Relaxed structures: Nb2WAlC2

One point defect at a time was put into Nb2WAlC2: C vacancy (next to 6 Nb); W-on-Al antisite. The perfect cell has 48 atoms. Its lattice was held, and the atoms relaxed.

A neutral C vacancy (next to 6 Nb) in Nb2WAlC2 (P63mc), 48-atom cell, relaxed in r2SCAN:
{"group": "P3m1", "cell": {"a": 6.159, "c": 19.022}, "sites": [["Al", "1b", "1/3", "2/3", 0.2501], ["Al", "1b", "1/3", "2/3", 0.7547], ["Al", "3d", 0.3311, 0.1656, 0.7542], ["Al", "3d", 0.3344, 0.1672, 0.2527], ["C", "1a", 0, 0, 0.4273], ["C", "1c", "2/3", "1/3", 0.5682], ["C", "1c", "2/3", "1/3", 0.9296], ["C", "3d", 0.0005, 0.5002, 0.0685], ["C", "3d", 0.1667, 0.3334, 0.5681], ["C", "3d", 0.1683, 0.3366, 0.9281], ["C", "3d", 0.5001, 0.0001, 0.4275], ["Nb", "1a", 0, 0, 0.6347], ["Nb", "1b", "1/3", "2/3", 0.0004], ["Nb", "1b", "1/3", "2/3", 0.4991], ["Nb", "1c", "2/3", "1/3", 0.1332], ["Nb", "3d", 0.1651, 0.3302, 0.134], ["Nb", "3d", 0.3335, 0.1667, 0.4989], ["Nb", "3d", 0.3355, 0.1678, 0.9982], ["Nb", "3d", 0.5, 0.0001, 0.635], ["W", "1a", 0, 0, 0.8694], ["W", "1c", "2/3", "1/3", 0.3671], ["W", "3d", 0.0029, 0.5015, 0.8674], ["W", "3d", 0.1669, 0.3338, 0.3666]]}

A neutral C vacancy (next to 6 Nb) in Nb2WAlC2 (P63mc), 48-atom cell, relaxed in PBEsol:
{"group": "P3m1", "cell": {"a": 6.125, "c": 18.929}, "sites": [["Al", "1b", "1/3", "2/3", 0.2497], ["Al", "1b", "1/3", "2/3", 0.7543], ["Al", "3d", 0.3316, 0.1658, 0.7539], ["Al", "3d", 0.3339, 0.167, 0.2522], ["C", "1a", 0, 0, 0.4276], ["C", "1c", "2/3", "1/3", 0.5684], ["C", "1c", "2/3", "1/3", 0.9298], ["C", "3d", 0.0005, 0.5003, 0.0686], ["C", "3d", 0.1667, 0.3334, 0.5683], ["C", "3d", 0.168, 0.3361, 0.9286], ["C", "3d", 0.5001, 0.0002, 0.4278], ["Nb", "1a", 0, 0, 0.6343], ["Nb", "1b", "1/3", "2/3", 0.0003], ["Nb", "1b", "1/3", "2/3", 0.4992], ["Nb", "1c", "2/3", "1/3", 0.1329], ["Nb", "3d", 0.1651, 0.3303, 0.1336], ["Nb", "3d", 0.3334, 0.1667, 0.4991], ["Nb", "3d", 0.3362, 0.1681, 0.9983], ["Nb", "3d", 0.5001, 0.0001, 0.6346], ["W", "1a", 0, 0, 0.8696], ["W", "1c", "2/3", "1/3", 0.3671], ["W", "3d", 0.0025, 0.5013, 0.8678], ["W", "3d", 0.1669, 0.3337, 0.3668]]}

A neutral W-on-Al antisite in Nb2WAlC2 (P63mc), 48-atom cell, relaxed in r2SCAN:
{"group": "P3m1", "cell": {"a": 6.159, "c": 19.022}, "sites": [["Al", "1a", 0, 0, 0.2535], ["Al", "3d", 0.0002, 0.5001, 0.2534], ["Al", "3d", 0.0026, 0.5013, 0.7535], ["C", "1b", "1/3", "2/3", 0.5667], ["C", "1b", "1/3", "2/3", 0.928], ["C", "1c", "2/3", "1/3", 0.0695], ["C", "1c", "2/3", "1/3", 0.427], ["C", "3d", 0.1662, 0.3323, 0.4271], ["C", "3d", 0.1662, 0.3325, 0.0688], ["C", "3d", 0.3347, 0.1673, 0.5676], ["C", "3d", 0.3361, 0.168, 0.9285], ["Nb", "1a", 0, 0, 0.5], ["Nb", "1a", 0, 0, 0.9981], ["Nb", "1b", "1/3", "2/3", 0.1357], ["Nb", "1c", "2/3", "1/3", 0.633], ["Nb", "3d", 0.1661, 0.3321, 0.6342], ["Nb", "3d", 0.3336, 0.1668, 0.1352], ["Nb", "3d", 0.5003, 0.0006, 0.4979], ["Nb", "3d", 0.5004, 0.0008, 0.0003], ["W", "1a", 0, 0, 0.7507], ["W", "1b", "1/3", "2/3", 0.3658], ["W", "1c", "2/3", "1/3", 0.8688], ["W", "3d", 0.1631, 0.3263, 0.8679], ["W", "3d", 0.3354, 0.1677, 0.3669]]}

A neutral W-on-Al antisite in Nb2WAlC2 (P63mc), 48-atom cell, relaxed in PBEsol:
{"group": "P3m1", "cell": {"a": 6.125, "c": 18.929}, "sites": [["Al", "1a", 0, 0, 0.2531], ["Al", "3d", 0.0005, 0.5003, 0.253], ["Al", "3d", 0.002, 0.501, 0.7531], ["C", "1b", "1/3", "2/3", 0.5672], ["C", "1b", "1/3", "2/3", 0.9281], ["C", "1c", "2/3", "1/3", 0.0696], ["C", "1c", "2/3", "1/3", 0.4273], ["C", "3d", 0.1662, 0.3324, 0.0689], ["C", "3d", 0.1662, 0.3324, 0.4274], ["C", "3d", 0.3347, 0.1674, 0.5678], ["C", "3d", 0.3359, 0.1679, 0.9287], ["Nb", "1a", 0, 0, 0.5001], ["Nb", "1a", 0, 0, 0.9983], ["Nb", "1b", "1/3", "2/3", 0.1351], ["Nb", "1c", "2/3", "1/3", 0.6326], ["Nb", "3d", 0.166, 0.332, 0.6339], ["Nb", "3d", 0.3336, 0.1668, 0.1348], ["Nb", "3d", 0.5004, 0.0007, 0.4982], ["Nb", "3d", 0.5004, 0.0009, 0.0003], ["W", "1a", 0, 0, 0.751], ["W", "1b", "1/3", "2/3", 0.3661], ["W", "1c", "2/3", "1/3", 0.8689], ["W", "3d", 0.1636, 0.3271, 0.8678], ["W", "3d", 0.3351, 0.1676, 0.367]]}

A neutral W-on-Al antisite in Nb2WAlC2 (P63mc), 48-atom cell, relaxed in r2SCAN+SOC:
{"group": "P3m1", "cell": {"a": 6.157, "c": 19.027}, "sites": [["Al", "1a", 0, 0, 0.2534], ["Al", "3d", 0.0026, 0.5013, 0.7534], ["Al", "3d", 0.5, 0, 0.2533], ["C", "1b", "1/3", "2/3", 0.5667], ["C", "1b", "1/3", "2/3", 0.9282], ["C", "1c", "2/3", "1/3", 0.0695], ["C", "1c", "2/3", "1/3", 0.427], ["C", "3d", 0.1662, 0.3324, 0.4271], ["C", "3d", 0.1662, 0.3325, 0.0688], ["C", "3d", 0.3347, 0.1674, 0.5676], ["C", "3d", 0.3362, 0.1681, 0.9285], ["Nb", "1a", 0, 0, 0.5001], ["Nb", "1a", 0, 0, 0.9982], ["Nb", "1b", "1/3", "2/3", 0.1357], ["Nb", "1c", "2/3", "1/3", 0.6329], ["Nb", "3d", 0.166, 0.3321, 0.6341], ["Nb", "3d", 0.3336, 0.1668, 0.1352], ["Nb", "3d", 0.5003, 0.0006, 0.498], ["Nb", "3d", 0.5004, 0.0007, 0.0004], ["W", "1a", 0, 0, 0.751], ["W", "1b", "1/3", "2/3", 0.3656], ["W", "1c", "2/3", "1/3", 0.8687], ["W", "3d", 0.1633, 0.3266, 0.8678], ["W", "3d", 0.3355, 0.1677, 0.3668]]}
